Relaxed structures: Fe2Pd5

Films of Fe2Pd5 with (001) faces were cut to different thicknesses. Each has the bulk's composition, and bare surfaces. Indices refer to the conventional cell of the ordered crystal (C2/c). On the hexagonal axes of the simpler crystal in which Fe and Pd aren't told apart, (001) is of the type {11-23}. The in-plane lattice was held at the bulk's, and all atoms relaxed.

The (001) surface of Fe2Pd5 (C2/c), 3.5 Å film, spin-polarized, relaxed in PBEsol:
7
Lattice="4.641 0 0 -2.3205 6.0251 0 0 0 15.9049" pbc="T T F"
Pd 1.51 1.88 6.513
Fe -1.493 5.51 7.171
Pd -0.787 2.91 7.54
Pd 3.217 0.379 7.952
Pd 1.533 3.873 8.365
Fe 0.827 1.273 8.734
Pd -0.811 4.904 9.392

The (001) surface of Fe2Pd5 (C2/c), 7.0 Å film, spin-polarized, relaxed in PBEsol:
14
Lattice="4.641 0 0 -2.3205 6.0251 0 0 0 19.3922" pbc="T T F"
Pd 1.406 1.798 6.648
Fe -1.451 5.467 7.226
Pd -0.817 2.988 7.411
Pd 3.275 0.368 7.841
Pd 1.517 3.877 8.41
Fe 0.773 1.349 9.044
Pd -0.764 4.884 9.493
Pd 3.085 2.152 9.899
Fe 1.547 5.687 10.349
Pd 0.803 3.159 10.983
Pd 1.365 0.643 11.551
Pd -1.504 4.048 11.981
Fe 3.772 1.569 12.166
Pd 0.914 5.238 12.744

The (001) surface of Fe2Pd5 (C2/c), 10.5 Å film, spin-polarized, relaxed in PBEsol:
21
Lattice="4.641 0 0 -2.3205 6.0251 0 0 0 22.8794" pbc="T T F"
Pd 1.439 1.835 6.613
Fe -1.465 5.501 7.199
Pd -0.802 2.985 7.431
Pd 3.259 0.382 7.873
Pd 1.535 3.888 8.413
Fe 0.791 1.377 8.987
Pd -0.781 4.885 9.455
Pd 3.133 2.124 9.975
Fe 1.522 5.678 10.411
Pd 0.776 3.185 10.927
Pd 1.422 0.632 11.44
Pd -1.544 4.104 11.953
Fe 3.843 1.611 12.468
Pd 0.813 5.165 12.905
Pd 1.54 2.404 13.425
Fe -1.529 5.911 13.892
Pd -0.785 3.401 14.466
Pd 3.259 0.882 15.007
Pd 1.519 4.304 15.449
Fe 0.855 1.788 15.68
Pd -0.881 5.453 16.267
